Relaxed structures from a DFT study of interstitial Fe in GeAsSe (Pnna)

They can include metastable forms and reference structures, such as a clean host or a free molecule. Learned potentials proposed many of the starting structures, and made any amorphous part.

A periodic cell (As16FeGe16Se16, charge +2, atomic moments summing to 3.7 μB), relaxed in r2SCAN+rVV10:
49
Lattice="10.1717 0 0 0 10.1885 0 0 0 11.9088" pbc="T T T"
Fe 4.672 0.898 0.809
Se 7.22 1.396 1.327
Se 0.48 8.571 1.294
Se 5.366 8.666 1.297
Se 2.305 1.605 1.373
As 2.942 5.898 1.534
As 8.093 5.946 1.48
As 4.723 4.212 1.619
As 9.772 4.161 1.554
Ge 1.288 10.158 2.843
Ge 9.219 7.59 2.932
Ge 8.605 2.555 2.998
Ge 3.927 7.618 3.002
Ge 6.417 10.048 2.976
Ge 6.417 5.161 3.129
Ge 3.691 2.591 3.153
Ge 1.274 5.03 3.173
As 9.772 0.904 4.4
As 4.716 0.82 4.534
As 8.146 9.206 4.459
As 2.904 9.291 4.482
Se 7.24 3.542 4.647
Se 0.373 6.624 4.65
Se 5.516 6.805 4.574
Se 2.161 3.474 4.716
Se 2.894 6.697 7.248
Se 4.742 3.524 7.26
Se 9.759 3.498 7.282
Se 7.938 6.684 7.267
As 2.076 0.899 7.476
As 7.271 0.896 7.528
As 0.341 9.314 7.479
As 5.515 9.33 7.479
Ge 3.795 5.112 8.742
Ge 8.875 5.119 8.754
Ge 6.211 2.627 8.888
Ge 1.478 7.667 8.896
Ge 6.562 7.662 8.944
Ge 1.014 2.568 8.951
Ge 3.771 10.17 8.996
Ge 8.912 0.008 9.15
As 2.092 4.283 10.344
As 0.37 6.023 10.326
Se 4.509 1.76 10.432
As 7.188 4.292 10.387
As 5.429 6.006 10.357
Se 9.81 1.605 10.643
Se 2.92 8.626 10.552
Se 7.959 8.622 10.62

A periodic cell (As16FeGe16Se16, charge +4), relaxed in r2SCAN+rVV10:
49
Lattice="10.1717 0 0 0 10.1885 0 0 0 11.9088" pbc="T T T"
Fe 3.84 0.009 0.162
Se 2.382 1.373 1.29
Se 7.165 1.574 1.282
Se 0.477 8.53 1.286
Se 5.227 8.728 1.267
As 9.784 4.147 1.516
As 2.946 5.877 1.546
As 8.077 5.906 1.487
As 4.709 4.18 1.56
Ge 6.34 0.026 2.849
Ge 8.61 2.532 2.932
Ge 9.185 7.564 2.913
Ge 1.26 10.085 2.872
Ge 3.741 2.535 3.095
Ge 1.242 5.027 3.138
Ge 6.392 5.092 3.108
Ge 3.868 7.566 3.068
As 8.04 9.232 4.326
As 9.725 0.867 4.358
As 4.713 0.816 4.524
Se 5.54 6.787 4.536
As 2.887 9.272 4.521
Se 2.093 3.343 4.566
Se 7.269 3.525 4.631
Se 0.357 6.616 4.639
Se 9.835 3.559 7.289
Se 7.974 6.68 7.282
As 2.028 0.917 7.417
Se 4.649 3.459 7.402
Se 2.939 6.793 7.385
As 5.626 9.349 7.39
As 7.346 0.945 7.523
As 0.287 9.325 7.491
Ge 3.828 0.024 8.799
Ge 8.896 5.12 8.777
Ge 6.286 2.651 8.897
Ge 3.794 5.136 8.858
Ge 1.319 7.62 8.875
Ge 6.61 7.694 8.94
Ge 1.043 2.586 8.968
Ge 8.914 0.047 9.196
As 2.111 4.27 10.428
As 0.371 6.01 10.444
As 5.486 6.041 10.374
Se 4.489 1.58 10.534
As 7.206 4.29 10.46
Se 3.147 8.659 10.527
Se 7.954 8.662 10.65
Se 9.84 1.634 10.665

A periodic cell (As16FeGe16Se16, charge +4, atomic moments summing to 3.8 μB), relaxed in r2SCAN+rVV10:
49
Lattice="10.1717 0 0 0 10.1885 0 0 0 11.9088" pbc="T T T"
Fe 4.761 1.28 0.853
Se 5.231 8.849 1.219
Se 7.251 1.42 1.316
Se 0.49 8.544 1.268
As 8.119 5.887 1.431
Se 2.33 1.621 1.494
As 9.834 4.138 1.54
As 2.972 5.809 1.485
As 4.707 4.06 1.728
Ge 3.928 7.601 2.907
Ge 9.206 7.561 2.883
Ge 1.314 10.087 2.857
Ge 8.668 2.55 3.017
Ge 6.362 10.071 2.95
Ge 6.474 5.11 3.097
Ge 1.291 5.046 3.18
Ge 3.626 2.567 3.361
As 9.767 0.824 4.378
As 8.09 9.156 4.403
Se 5.535 6.789 4.467
As 2.914 9.194 4.486
As 4.703 0.75 4.616
Se 7.269 3.525 4.647
Se 0.368 6.651 4.633
Se 2.11 3.563 4.838
Se 2.949 6.72 7.196
Se 9.681 3.451 7.283
Se 4.74 3.551 7.273
Se 7.89 6.662 7.251
As 2.105 0.937 7.46
As 5.527 9.336 7.518
As 0.361 9.377 7.465
As 7.278 0.925 7.573
Ge 8.792 5.078 8.732
Ge 3.8 5.157 8.746
Ge 1.499 7.684 8.805
Ge 1.01 2.59 8.94
Ge 6.203 2.666 8.91
Ge 6.554 7.646 8.964
Ge 3.747 10.14 9.004
Ge 8.932 0.025 9.168
As 0.355 6.024 10.192
As 2.088 4.3 10.338
Se 4.457 1.783 10.434
As 7.176 4.303 10.446
As 5.411 6.019 10.398
Se 2.864 8.605 10.542
Se 8.064 8.548 10.604
Se 9.866 1.587 10.661

A periodic cell (As16FeGe16Se16), relaxed in r2SCAN+rVV10:
49
Lattice="10.1717 0 0 0 10.1885 0 0 0 11.9088" pbc="T T T"
As 4.838 4.246 1.135
Se 2.248 1.676 1.181
Se 0.403 8.633 1.238
Se 5.191 8.808 1.236
Se 6.997 1.548 1.341
Fe 4.607 2.004 1.288
As 2.926 5.828 1.39
As 9.786 4.06 1.542
As 8.175 5.901 1.466
Ge 1.338 0.063 2.707
Ge 3.913 7.561 2.828
Ge 6.334 5.101 2.947
Ge 9.255 7.569 2.9
Ge 6.255 10.072 2.935
Ge 8.522 2.533 2.996
Ge 1.363 4.941 3.058
Ge 3.916 2.292 3.348
As 9.739 0.858 4.302
Se 5.474 6.739 4.441
As 2.753 9.102 4.386
As 8.085 9.189 4.354
Se 7.136 3.562 4.609
Se 0.463 6.556 4.561
Se 2.413 3.515 4.665
As 4.646 0.473 4.774
Se 9.777 3.526 7.235
Se 7.924 6.732 7.243
Se 2.963 6.725 7.288
Se 4.762 3.55 7.351
As 2.158 0.934 7.535
As 0.394 9.377 7.479
As 7.21 0.937 7.59
As 5.488 9.356 7.599
Ge 8.866 5.141 8.706
Ge 3.824 5.151 8.827
Ge 1.015 2.611 8.927
Ge 1.487 7.692 8.891
Ge 6.147 2.613 9.049
Ge 6.591 7.683 8.996
Ge 8.909 0.027 9.132
Ge 3.785 0.049 9.179
As 0.338 6.051 10.297
As 2.064 4.313 10.359
As 7.251 4.32 10.411
As 5.484 6.032 10.441
Se 9.769 1.665 10.595
Se 2.827 8.646 10.618
Se 8.056 8.618 10.639
Se 4.486 1.833 10.651

A periodic cell (As16FeGe16Se16, atomic moments summing to 2.2 μB), relaxed in r2SCAN+rVV10:
49
Lattice="10.1717 0 0 0 10.1885 0 0 0 11.9088" pbc="T T T"
Fe 4.817 2.053 0.991
Se 7.142 1.39 1.328
As 4.818 4.459 1.281
Se 0.369 8.565 1.283
Se 2.26 1.575 1.355
Se 5.401 8.508 1.353
As 2.861 5.904 1.516
As 8.125 5.865 1.538
As 9.792 4.072 1.597
Ge 1.3 10.13 2.788
Ge 8.569 2.474 3
Ge 3.967 7.527 2.982
Ge 9.169 7.57 2.955
Ge 6.272 10.027 2.963
Ge 3.8 2.442 3.098
Ge 6.349 5.097 3.085
Ge 1.286 4.987 3.167
As 9.753 0.826 4.377
As 2.824 9.128 4.443
As 8.061 9.187 4.447
As 4.594 0.655 4.619
Se 7.123 3.434 4.611
Se 0.367 6.597 4.64
Se 5.443 6.639 4.638
Se 2.32 3.493 4.664
Se 8 6.703 7.247
Se 9.805 3.51 7.277
Se 4.732 3.563 7.259
Se 2.89 6.696 7.271
As 2.138 0.908 7.515
As 7.256 0.925 7.497
As 0.39 9.337 7.501
As 5.502 9.345 7.463
Ge 8.893 5.123 8.749
Ge 3.805 5.126 8.774
Ge 6.186 2.634 8.896
Ge 1.488 7.672 8.937
Ge 6.572 7.665 8.902
Ge 1.037 2.566 8.96
Ge 8.896 0.027 9.117
Ge 3.81 10.18 9.076
As 2.101 4.273 10.373
As 7.235 4.281 10.386
As 0.37 6.011 10.353
As 5.481 6.006 10.367
Se 4.621 1.748 10.506
Se 9.787 1.618 10.625
Se 2.921 8.615 10.596
Se 7.972 8.623 10.589

A periodic cell (As16FeGe16Se16, atomic moments summing to 3.5 μB), relaxed in r2SCAN+rVV10:
49
Lattice="10.1717 0 0 0 10.1885 0 0 0 11.9088" pbc="T T T"
Fe 4.73 2.143 0.984
As 4.777 4.495 1.279
Se 5.334 8.606 1.318
Se 0.42 8.661 1.256
Se 7.101 1.435 1.378
Se 2.22 1.735 1.478
As 2.832 5.932 1.482
As 8.183 5.912 1.457
As 9.806 4.074 1.579
Ge 1.31 0.014 2.825
Ge 3.916 7.575 2.93
Ge 9.23 7.603 2.891
Ge 8.557 2.514 2.997
Ge 6.385 5.182 2.978
Ge 6.264 10.018 2.989
Ge 1.315 4.955 3.171
Ge 3.895 2.516 3.291
As 9.726 0.866 4.382
As 8.082 9.174 4.404
Se 5.438 6.679 4.542
As 2.804 9.127 4.461
Se 7.134 3.552 4.568
Se 0.379 6.605 4.593
As 4.621 0.575 4.713
Se 2.288 3.546 4.786
Se 9.748 3.478 7.284
Se 4.798 3.56 7.287
Se 2.944 6.644 7.279
Se 7.964 6.663 7.281
As 5.551 9.292 7.424
As 2.089 0.849 7.465
As 7.265 0.892 7.522
As 0.35 9.262 7.462
Ge 3.836 5.087 8.822
Ge 8.861 5.086 8.773
Ge 1.029 2.534 8.926
Ge 6.196 2.584 8.936
Ge 1.499 7.627 8.892
Ge 6.545 7.633 8.965
Ge 3.807 10.119 8.967
Ge 8.914 10.163 9.127
As 0.38 5.984 10.323
As 2.091 4.228 10.356
As 7.237 4.218 10.442
Se 4.575 1.653 10.453
As 5.484 5.95 10.464
Se 2.922 8.608 10.541
Se 9.838 1.563 10.617
Se 8.005 8.591 10.618

A periodic cell (As16FeGe16Se16, charge -2), relaxed in r2SCAN+rVV10:
49
Lattice="10.1717 0 0 0 10.1885 0 0 0 11.9088" pbc="T T T"
As 4.502 4.535 0.96
As 2.886 6.342 0.977
Fe 2.081 4.186 1.218
Se 0.415 8.796 1.301
Se 7.167 1.522 1.436
Se 2.434 1.776 1.401
As 9.795 4.046 1.407
As 8.188 5.917 1.4
Se 5.434 8.633 1.367
Ge 1.292 0.212 2.85
Ge 6.22 5.105 2.799
Ge 3.856 7.623 2.858
Ge 9.259 7.595 2.878
Ge 8.653 2.54 2.985
Ge 6.309 10.119 2.976
Ge 3.877 2.739 3.252
Ge 1.412 4.708 3.28
As 8.099 9.175 4.391
As 2.87 9.268 4.396
As 9.721 0.891 4.477
Se 7.202 3.667 4.488
Se 0.466 6.501 4.512
Se 5.244 6.524 4.47
As 4.668 0.708 4.641
Se 2.05 3.155 4.942
Se 7.97 6.602 7.188
As 5.575 9.358 7.323
Se 9.879 3.512 7.432
Se 2.872 6.468 7.405
As 7.308 0.943 7.461
Se 4.593 3.465 7.48
As 0.492 9.336 7.506
As 2.171 0.976 7.569
Ge 8.86 5.14 8.8
Ge 6.508 7.607 8.837
Ge 6.187 2.529 8.984
Ge 1.533 7.663 8.965
Ge 3.918 10.172 9
Ge 3.76 5.028 9.086
Ge 8.923 10.161 9.074
Ge 1.057 2.538 9.155
As 7.26 4.207 10.42
As 0.257 6.144 10.421
As 5.536 5.947 10.52
Se 3.1 8.548 10.528
Se 8.017 8.529 10.495
Se 4.86 1.443 10.617
Se 9.752 1.5 10.69
As 1.925 4.318 10.712

A periodic cell (As16FeGe16Se16, charge -2, atomic moments summing to 2.1 μB), relaxed in r2SCAN+rVV10:
49
Lattice="10.1717 0 0 0 10.1885 0 0 0 11.9088" pbc="T T T"
Se 6.874 2.24 0.706
As 4.569 4.442 1.018
Fe 4.587 1.693 1.093
Se 2.174 1.558 1.269
As 2.774 6.09 1.341
Se 5.284 9.142 1.371
As 8.309 5.789 1.502
Se 0.311 8.673 1.453
As 9.739 3.829 1.756
Ge 6.237 5.137 2.664
Ge 8.082 2.059 2.84
Ge 3.893 7.765 2.79
Ge 1.26 0.116 2.924
Ge 1.435 4.862 3.043
Ge 9.258 7.455 3.08
Ge 6.472 -0.001 3.238
Ge 4.332 2.284 3.341
Se 6.66 3.416 4.317
Se 5.421 6.687 4.277
As 9.624 0.793 4.491
As 2.791 9.158 4.488
Se 2.69 3.537 4.568
Se 0.568 6.421 4.625
As 8.147 8.997 4.641
As 4.672 0.478 4.952
Se 9.845 3.533 7.196
Se 8.077 6.845 7.185
Se 3.08 6.645 7.413
As 2.143 0.881 7.466
Se 4.863 3.602 7.453
As 0.427 9.276 7.485
As 5.548 9.32 7.517
As 7.233 0.927 7.568
Ge 8.873 5.167 8.64
Ge 1.036 2.557 8.885
Ge 1.548 7.648 8.945
Ge 3.888 5.093 9.022
Ge 6.548 7.571 8.966
Ge 6.21 2.553 9.112
Ge 8.913 10.142 9.096
Ge 3.806 10.181 9.059
As 0.349 6.021 10.293
As 2.024 4.236 10.398
Se 9.792 1.606 10.536
As 7.388 4.238 10.458
Se 4.381 1.796 10.557
Se 2.939 8.635 10.62
Se 8.033 8.593 10.609
As 5.563 5.891 10.693

A periodic cell (As16FeGe16Se16, charge -4), relaxed in r2SCAN+rVV10:
49
Lattice="10.1717 0 0 0 10.1885 0 0 0 11.9088" pbc="T T T"
As 4.545 4.546 0.936
As 2.913 6.324 0.973
Fe 2.167 4.138 1.188
As 8.121 6.043 1.316
Se 7.032 1.554 1.403
Se 2.406 1.746 1.44
As 9.749 4.153 1.363
Se 5.369 8.658 1.387
Se 0.391 8.883 1.379
Ge 6.258 5.109 2.774
Ge 8.729 2.444 2.913
Ge 3.815 7.621 2.88
Ge 9.221 7.61 2.868
Ge 1.229 0.259 3.035
Ge 6.264 10.152 2.983
Ge 1.287 4.672 3.189
Ge 3.775 2.803 3.29
Se 7.251 3.67 4.411
As 7.999 9.098 4.406
Se 0.456 6.511 4.472
Se 5.208 6.477 4.451
As 2.877 9.255 4.465
As 4.641 0.746 4.665
As 9.602 0.764 4.723
Se 1.862 3.101 4.915
As 0.534 9.445 7.208
Se 8.088 6.574 7.26
As 5.601 9.346 7.322
As 7.283 0.981 7.418
As 2.26 0.975 7.481
Se 9.897 3.531 7.466
Se 4.639 3.573 7.47
Se 2.794 6.524 7.496
Ge 6.569 7.606 8.837
Ge 8.948 5.121 8.929
Ge 8.992 10.149 8.894
Ge 6.178 2.541 8.963
Ge 3.914 10.118 9.004
Ge 1.145 2.492 9.092
Ge 3.765 5.088 9.103
Ge 1.399 7.764 9.091
As 7.255 4.176 10.432
Se 8.104 8.563 10.435
As 5.579 5.969 10.53
Se 9.841 1.409 10.592
Se 4.843 1.463 10.591
As 0.357 5.986 10.591
Se 3.236 8.483 10.593
As 2.025 4.206 10.709

A periodic cell (As16FeGe16Se16, charge -4, atomic moments summing to 1.9 μB), relaxed in r2SCAN+rVV10:
49
Lattice="10.1717 0 0 0 10.1885 0 0 0 11.9088" pbc="T T T"
As 4.668 4.402 0.948
As 2.996 6.25 0.978
Fe 2.133 4.144 1.139
Se 2.447 1.723 1.339
Se 0.427 8.797 1.31
Se 7.09 1.516 1.424
As 8.158 5.993 1.425
Se 5.396 8.606 1.393
As 9.736 4.105 1.514
Ge 6.253 5.143 2.824
Ge 1.29 0.219 2.874
Ge 3.821 7.6 2.905
Ge 9.257 7.63 2.89
Ge 8.592 2.506 2.987
Ge 6.264 10.115 2.981
Ge 3.796 2.774 3.21
Ge 1.337 4.724 3.197
As 8.053 9.166 4.401
As 2.849 9.267 4.439
As 9.675 0.863 4.504
Se 7.172 3.663 4.508
Se 5.234 6.527 4.52
Se 0.494 6.556 4.489
As 4.619 0.759 4.61
Se 1.938 3.134 4.888
Se 8.059 6.683 7.209
As 5.62 9.432 7.292
As 7.333 1.006 7.433
Se 9.819 3.502 7.404
As 0.483 9.316 7.429
As 2.17 0.898 7.457
Se 4.654 3.561 7.52
Se 2.9 6.484 7.486
Ge 8.902 5.176 8.802
Ge 6.398 7.566 8.814
Ge 3.927 0.011 8.964
Ge 1.117 2.516 9.044
Ge 6.226 2.546 8.994
Ge 1.51 7.698 9.003
Ge 8.915 10.131 9.027
Ge 3.79 5.051 9.195
As 7.346 4.177 10.418
As 0.293 6.121 10.444
Se 3.137 8.57 10.533
Se 7.912 8.573 10.47
Se 9.876 1.407 10.623
Se 4.849 1.502 10.611
As 1.917 4.293 10.713
As 5.564 5.828 10.749

A periodic cell (As16FeGe16Se16, charge -3, atomic moments summing to 1 μB), relaxed in r2SCAN+rVV10:
49
Lattice="10.1717 0 0 0 10.1885 0 0 0 11.9088" pbc="T T T"
As 4.574 4.508 0.939
As 2.927 6.299 0.975
Fe 2.153 4.152 1.181
Se 0.395 8.815 1.303
Se 7.089 1.536 1.434
Se 2.465 1.751 1.394
As 8.165 5.942 1.393
Se 5.383 8.644 1.366
As 9.797 4.075 1.493
Ge 6.229 5.1 2.802
Ge 1.27 0.216 2.885
Ge 3.824 7.619 2.869
Ge 9.234 7.61 2.869
Ge 8.627 2.491 2.993
Ge 6.261 10.124 2.978
Ge 1.367 4.712 3.227
Ge 3.832 2.759 3.279
As 8.034 9.143 4.391
As 2.834 9.243 4.433
As 9.66 0.825 4.525
Se 7.182 3.659 4.493
Se 0.474 6.544 4.48
Se 5.243 6.525 4.465
As 4.619 0.709 4.643
Se 1.963 3.141 4.922
Se 8.046 6.637 7.232
As 5.599 9.383 7.318
As 7.33 0.964 7.45
Se 9.847 3.51 7.423
Se 2.894 6.483 7.421
As 2.177 0.949 7.514
Se 4.64 3.511 7.47
As 0.497 9.332 7.458
Ge 8.903 5.144 8.839
Ge 6.508 7.616 8.84
Ge 6.211 2.543 8.976
Ge 1.526 7.67 8.971
Ge 3.919 10.184 8.979
Ge 1.089 2.529 9.101
Ge 3.789 5.042 9.104
Ge 8.936 10.15 9.055
As 7.279 4.209 10.433
As 0.321 6.11 10.456
Se 3.107 8.574 10.527
Se 7.999 8.552 10.508
Se 4.842 1.483 10.595
As 5.571 5.95 10.556
Se 9.813 1.473 10.662
As 1.968 4.279 10.715

A periodic cell (As16FeGe16Se16, charge -3, atomic moments summing to 2.7 μB), relaxed in r2SCAN+rVV10:
49
Lattice="10.1717 0 0 0 10.1885 0 0 0 11.9088" pbc="T T T"
As 4.66 4.452 0.984
As 2.98 6.257 1.014
Fe 2.105 4.083 1.111
Se 0.422 8.804 1.315
Se 7.029 1.523 1.445
Se 2.455 1.687 1.359
As 8.126 6.023 1.424
Se 5.375 8.611 1.382
As 9.637 4.098 1.549
Ge 6.243 5.179 2.827
Ge 1.257 0.23 2.893
Ge 3.8 7.63 2.897
Ge 9.265 7.636 2.894
Ge 8.517 2.511 3.011
Ge 6.244 10.094 2.995
Ge 3.857 2.739 3.242
Ge 1.303 4.709 3.182
As 8.063 9.184 4.394
As 2.822 9.272 4.447
As 9.652 0.903 4.516
Se 7.12 3.696 4.522
Se 0.483 6.535 4.493
Se 5.202 6.542 4.495
As 4.625 0.734 4.659
Se 1.979 3.153 4.874
Se 8.055 6.671 7.218
As 5.615 9.404 7.3
Se 9.838 3.52 7.385
Se 2.949 6.524 7.448
As 0.506 9.306 7.45
As 2.185 0.915 7.479
As 7.336 0.967 7.458
Se 4.683 3.539 7.473
Ge 8.9 5.16 8.801
Ge 6.445 7.586 8.849
Ge 3.941 0.009 8.984
Ge 1.071 2.499 9.031
Ge 6.239 2.545 8.981
Ge 1.548 7.682 8.994
Ge 8.942 10.125 9.048
Ge 3.85 5.06 9.112
As 7.352 4.167 10.427
As 0.333 6.088 10.422
Se 3.143 8.562 10.539
Se 7.983 8.554 10.504
Se 4.87 1.505 10.607
Se 9.843 1.457 10.64
As 1.978 4.258 10.57
As 5.589 5.842 10.694

A periodic cell (As16FeGe16Se16, charge -1, atomic moments summing to 1.3 μB), relaxed in r2SCAN+rVV10:
49
Lattice="10.1717 0 0 0 10.1885 0 0 0 11.9088" pbc="T T T"
As 3.17 6.145 1.047
Fe 1.983 4.182 1.09
Se 2.324 1.727 1.343
As 4.653 4.219 1.315
Se 0.41 8.739 1.309
Se 7.195 1.492 1.43
Se 5.442 8.605 1.355
As 9.634 4.071 1.473
As 8.106 5.958 1.479
Ge 1.251 0.162 2.84
Ge 3.905 7.614 2.909
Ge 9.242 7.612 2.923
Ge 6.349 10.078 2.942
Ge 8.585 2.53 3.036
Ge 6.284 5.152 2.98
Ge 3.849 2.554 3.098
Ge 1.327 4.781 3.164
As 8.087 9.182 4.447
As 2.865 9.285 4.398
As 9.712 0.879 4.474
Se 0.493 6.541 4.511
As 4.696 0.712 4.586
Se 7.158 3.613 4.591
Se 5.351 6.664 4.567
Se 2.307 3.381 4.806
Se 7.954 6.627 7.219
Se 9.845 3.491 7.341
Se 2.874 6.554 7.348
Se 4.654 3.476 7.411
As 5.532 9.346 7.431
As 2.174 0.945 7.533
As 7.267 0.934 7.504
As 0.454 9.346 7.49
Ge 8.871 5.107 8.768
Ge 3.795 5.067 8.95
Ge 6.566 7.642 8.887
Ge 1.495 7.664 8.937
Ge 6.159 2.547 9.006
Ge 3.863 0.005 9.07
Ge 1.04 2.534 9.056
Ge 8.922 10.187 9.088
As 7.232 4.25 10.416
As 5.522 6.008 10.43
As 0.29 6.089 10.385
As 1.979 4.303 10.542
Se 8.037 8.558 10.54
Se 4.775 1.524 10.641
Se 2.974 8.589 10.559
Se 9.767 1.555 10.665

A periodic cell (As16FeGe16Se16, charge -1, atomic moments summing to 2.7 μB), relaxed in r2SCAN+rVV10:
49
Lattice="10.1717 0 0 0 10.1885 0 0 0 11.9088" pbc="T T T"
Fe 1.94 4.156 1.046
As 3.254 6.077 1.102
Se 5.389 8.617 1.339
Se 0.428 8.733 1.309
Se 7.146 1.535 1.413
Se 2.326 1.719 1.366
As 8.066 6.014 1.446
As 9.641 4.146 1.535
As 4.715 4.17 1.474
Ge 1.237 0.142 2.88
Ge 3.897 7.629 2.937
Ge 9.218 7.643 2.905
Ge 6.321 10.099 2.909
Ge 8.601 2.496 3.026
Ge 6.362 5.156 3.041
Ge 3.759 2.553 3.159
Ge 1.306 4.842 3.175
As 8.039 9.187 4.431
As 2.858 9.285 4.45
As 9.683 0.842 4.522
Se 0.452 6.594 4.525
As 4.697 0.745 4.581
Se 7.22 3.608 4.624
Se 5.365 6.674 4.572
Se 2.238 3.392 4.828
Se 7.97 6.631 7.236
Se 9.79 3.481 7.294
Se 2.877 6.597 7.305
Se 4.696 3.495 7.384
As 0.446 9.331 7.431
As 2.182 0.892 7.497
As 7.271 0.908 7.509
As 5.53 9.331 7.462
Ge 8.879 5.087 8.771
Ge 3.831 5.112 8.885
Ge 6.588 7.641 8.901
Ge 1.481 7.663 8.923
Ge 1.043 2.519 8.962
Ge 6.167 2.537 8.998
Ge 3.852 0.003 9.086
Ge 8.944 10.161 9.076
As 7.23 4.247 10.417
As 2.029 4.274 10.428
As 0.328 6.03 10.377
As 5.539 6.014 10.419
Se 4.752 1.556 10.639
Se 9.812 1.551 10.618
Se 8.041 8.548 10.559
Se 2.977 8.566 10.56

A periodic cell (As16FeGe16Se16, charge +1, atomic moments summing to 2.9 μB), relaxed in r2SCAN+rVV10:
49
Lattice="10.1717 0 0 0 10.1885 0 0 0 11.9088" pbc="T T T"
Fe 4.715 0.969 1.122
Se 2.267 1.522 1.284
Se 7.294 1.503 1.254
Se 0.436 8.55 1.318
Se 5.343 8.634 1.264
As 8.099 5.915 1.521
As 2.913 5.955 1.544
As 9.799 4.154 1.557
As 4.693 4.277 1.551
Ge 6.406 10.102 2.833
Ge 1.291 10.155 2.826
Ge 3.713 2.542 2.984
Ge 8.634 2.537 2.991
Ge 3.97 7.627 2.996
Ge 9.187 7.586 2.964
Ge 6.385 5.128 3.125
Ge 1.28 5.039 3.175
As 4.716 0.815 4.45
As 9.768 0.863 4.394
As 8.075 9.239 4.412
As 2.919 9.287 4.453
Se 2.21 3.43 4.624
Se 7.217 3.503 4.625
Se 5.492 6.748 4.599
Se 0.354 6.609 4.672
Se 2.904 6.69 7.241
Se 4.734 3.487 7.303
Se 9.771 3.508 7.271
Se 7.936 6.703 7.259
As 2.129 0.927 7.5
As 7.248 0.914 7.548
As 0.384 9.35 7.498
As 5.485 9.36 7.521
Ge 3.795 5.109 8.746
Ge 8.867 5.121 8.738
Ge 1.022 2.582 8.946
Ge 1.484 7.66 8.889
Ge 6.557 7.67 8.943
Ge 6.173 2.592 8.974
Ge 3.774 0.02 9.092
Ge 8.907 0.014 9.142
As 0.356 6.023 10.319
As 2.089 4.292 10.351
As 7.205 4.299 10.395
As 5.438 6.004 10.353
Se 9.802 1.623 10.622
Se 4.564 1.723 10.582
Se 2.889 8.609 10.573
Se 7.982 8.607 10.61

A periodic cell (As16FeGe16Se16, charge +3, atomic moments summing to 4.4 μB), relaxed in r2SCAN+rVV10:
49
Lattice="10.1717 0 0 0 10.1885 0 0 0 11.9088" pbc="T T T"
Fe 3.806 0.016 0.206
Se 7.232 1.59 1.322
Se 0.427 8.569 1.297
Se 5.388 8.669 1.299
Se 2.236 1.514 1.366
As 8.081 5.901 1.489
As 4.712 4.184 1.582
As 9.817 4.179 1.569
As 2.974 5.914 1.551
Ge 6.368 0.052 2.873
Ge 9.153 7.584 2.927
Ge 1.25 10.097 2.893
Ge 8.669 2.539 2.982
Ge 3.961 7.596 3.039
Ge 3.687 2.563 3.107
Ge 6.411 5.083 3.129
Ge 1.283 5.083 3.171
As 9.745 0.861 4.422
As 8.035 9.244 4.372
As 4.704 0.851 4.515
As 2.926 9.274 4.493
Se 2.138 3.441 4.644
Se 0.355 6.665 4.647
Se 5.552 6.763 4.57
Se 7.303 3.53 4.658
Se 4.688 3.477 7.297
Se 9.787 3.509 7.287
Se 2.914 6.726 7.288
Se 7.966 6.668 7.267
As 2.054 0.914 7.443
As 5.569 9.318 7.428
As 7.309 0.9 7.499
As 0.31 9.332 7.478
Ge 6.255 2.635 8.849
Ge 3.79 5.103 8.778
Ge 8.873 5.098 8.767
Ge 1.348 7.59 8.816
Ge 3.81 0.012 8.881
Ge 6.586 7.652 8.932
Ge 1.016 2.565 8.965
Ge 8.896 0.018 9.168
As 2.11 4.259 10.382
As 7.178 4.28 10.41
As 0.371 5.988 10.378
As 5.442 6.01 10.356
Se 4.559 1.652 10.49
Se 3.021 8.586 10.487
Se 7.961 8.613 10.621
Se 9.817 1.598 10.653

A periodic cell (As16FeGe16Se16, charge +2, atomic moments summing to 3.7 μB), relaxed in r2SCAN+rVV10:
49
Lattice="10.1717 0 0 0 10.1885 0 0 0 11.9088" pbc="T T T"
Se 2.18 1.536 1.346
Se 0.454 8.502 1.331
Se 5.511 8.561 1.321
Se 7.234 1.609 1.373
As 9.842 4.167 1.523
As 3.03 5.925 1.538
As 8.075 5.893 1.484
As 4.718 4.136 1.577
Ge 1.297 10.13 2.835
Ge 6.359 10.161 2.838
Ge 8.786 2.47 2.937
Ge 9.076 7.635 2.89
Ge 3.588 2.486 3.009
Ge 4.105 7.607 2.98
Ge 1.349 5.041 3.097
Ge 6.379 5.093 3.101
As 2.98 9.259 4.418
As 8.049 9.27 4.412
As 4.697 0.846 4.458
As 9.804 0.833 4.451
Se 7.334 3.503 4.637
Se 0.379 6.652 4.61
Se 2.203 3.51 4.669
Se 5.511 6.638 4.656
Fe 8.961 5.066 5.664
Se 4.767 3.504 7.276
Se 2.834 6.644 7.252
Se 9.684 3.481 7.447
Se 8.127 6.665 7.412
As 2.151 0.874 7.519
As 0.406 9.301 7.515
As 5.513 9.342 7.471
As 7.251 0.919 7.55
Ge 3.804 5.09 8.726
Ge 1.148 2.507 9.049
Ge 6.127 2.57 8.998
Ge 8.892 5.088 9.04
Ge 1.503 7.641 8.959
Ge 6.513 7.705 8.981
Ge 3.841 0.004 9.109
Ge 8.925 0.012 9.122
As 2.191 4.247 10.409
As 5.404 6.022 10.353
As 7.113 4.263 10.512
As 0.465 5.996 10.485
Se 4.7 1.594 10.627
Se 9.8 1.621 10.632
Se 2.957 8.587 10.586
Se 8.019 8.581 10.588
